Magnetic moments of ZrCr4In8 (Fmm2)

The starting structure is that of DyCr4Al8 (I4/mmm), with Dy replaced by Zr, and Al replaced by In.

VASP relaxed the atoms and the lattice in PBE, with PBE PAW potentials (Cr_pv, Zr_sv, In_d), a 520 eV cutoff, Gaussian smearing of 0.1 eV and 5×5×2 k-points along the computed cell's own vectors. The spins are collinear and spin–orbit coupling is left out, so no moment has an orbital part. An atom's moment is the part within a sphere round it, so the atoms' moments needn't add up to the cell's. In a test, such moments on V to Ni lay typically 0.2 to 0.4 μB from measured ordered moments. In a test, a search of spin orders like the one below ended with antiparallel spins for three in four known antiferromagnets, and with parallel ones for seven in eight ferromagnets.

Computing times, on virtual CPUs of a shared Intel Xeon server
Method | k-points | Work | Runs | Total CPU time
PBE (VASP) | 5×5×2 | 1 cell of 26 atoms, relaxed | 16 | 24 h
A total includes any relaxation, mostly from another method's geometry, and further runs for band edges, spin states, other properties or references, whose cells and meshes can differ.

A machine-learned potential finds that the relaxed structure, once disturbed, distorts and gains about 7 meV per atom or more. The PBE formation energy is against the pure elements, each relaxed by the same method, and has no fitted corrections. In a test on known compounds, such values lay typically 0.05 eV per atom from measured enthalpies, and over 0.18 in one case of ten.

The crystal is orthorhombic (Fmm2). Its 26-atom cell in JSON:
{"lattice_angstrom": [[0.0, 0.0, 5.9446], [4.791, -4.791, 2.9723], [9.5958, 9.5958, 0.0]], "species": ["Cr", "Cr", "Cr", "Cr", "Cr", "Cr", "Cr", "Cr", "Zr", "Zr", "In", "In", "In", "In", "In", "In", "In", "In", "In", "In", "In", "In", "In", "In", "In", "In"], "fractional": [[0.7553, 0.0, 0.2447], [0.2447, 0.0, 0.2447], [0.5, 0.5, 0.9983], [0.0, 0.5, 0.9983], [0.2553, 0.0, 0.7447], [0.7447, 0.0, 0.7447], [0.0, 0.5, 0.4983], [0.5, 0.5, 0.4983], [0.0, 0.0, 0.0112], [0.5, 0.0, 0.5112], [0.8883, 0.2234, 0.3869], [0.389, 0.2219, 0.1092], [0.3471, 0.3059, 0.3429], [0.8341, 0.3317, 0.1625], [0.6529, 0.6941, 0.3429], [0.1659, 0.6683, 0.1625], [0.611, 0.7781, 0.1092], [0.1117, 0.7766, 0.3869], [0.3883, 0.2234, 0.8869], [0.889, 0.2219, 0.6092], [0.8471, 0.3059, 0.8429], [0.3341, 0.3317, 0.6625], [0.1529, 0.6941, 0.8429], [0.6659, 0.6683, 0.6625], [0.111, 0.7781, 0.6092], [0.6117, 0.7766, 0.8869]]}

Spin moments in μB, in the same order of atoms:
PBE: 3.12 3.12 3.14 3.14 −3.12 −3.12 −3.14 −3.14 −0.13 0.13 0.00 −0.06 0.00 −0.05 0.00 −0.05 −0.06 0.00 0.00 0.06 0.00 0.05 0.00 0.05 0.06 0.00

Net spin moment of the 26-atom cell: PBE gives 0.00 μB
Formation energy: PBE gives 0.248 eV/atom
Volume: PBE gives 21.02 Å³ per atom

In PBE the state given has antiparallel spins that cancel, and no gap or one of under 0.1 eV. Its spins started with sizes of 3 μB on Cr. The cell was doubled to hold this order. The crystal was first relaxed from a start with parallel spins, and two other patterns of signs were then tried at that geometry. The lower lay 15 meV per atom of Cr below the first state, so it was relaxed in its turn and is the one given. The first had parallel spins, with a net moment of 25.13 μB for this cell. An order that wasn't tried may lie lower. The relaxation kept the symmetry of the atoms and their starting spins. Any distortions of under 0.02 Å were then averaged out. The crystal started in the space group I4/mmm and ended in Fmm2. That change may belong to this one state at 0 K, and need not be seen in a sample.

As the formation energy is positive, the crystal is unstable against its elements in this method.